Trigonal Ca4Pd2Au from first principles

The starting structure is a calculated one from the Alexandria database (agm005994822).

We optimised the atoms and lattice with plane-wave r2SCAN in VASP, keeping the symmetry. For comparison we relaxed it with PBEsol (VASP) and the machine-learned potential PET-OMAD-S.

Computing times, on virtual CPUs of a shared AMD EPYC server
Method | k-points | One run
r2SCAN (VASP) | 10×10×10 | not given
r2SCAN (GPAW) | 10×10×10 | 54 min on 8 CPUs
PBEsol (VASP) | 10×10×10 | not given
r2SCAN-L (VASP) | 10×10×10 | not given
PET-OMAD-S | n/a | under 1 s on 1 CPU
One run is the wall time to compute the 7-atom cell from scratch, at fixed geometry with those k-points, plus any analysis of its bands, orbitals and charges, which differs between methods.

The density of states is a broadened average over interpolated bands, and can be 20% or more from the value at the Fermi level itself.

{"space_group": "R-3m (No. 166, hexagonal axes)", "abc_angstrom": [5.011, 5.011, 24.535], "angles": [90, 90, 120], "sites": [["Ca", "6c", 0, 0, 0.126], ["Ca", "6c", 0, 0, 0.3765], ["Pd", "6c", 0, 0, 0.2515], ["Au", "3a", 0, 0, 0]]}

Formation energy (eV/atom): r2SCAN gives −0.636, PBEsol gives −0.583, PET-OMAD-S gives −0.584
Volume per atom (Å³): r2SCAN gives 25.41, PBEsol gives 24.57, PET-OMAD-S gives 24.48
Bulk modulus (GPa): PET-OMAD-S gives 46
Density of states at E_F (states/eV per atom): r2SCAN gives 0.41, PBEsol gives 0.44

It has no band gap in r2SCAN.

At 0 K, PET-OMAD-S finds no imaginary vibration in a supercell of 56 atoms.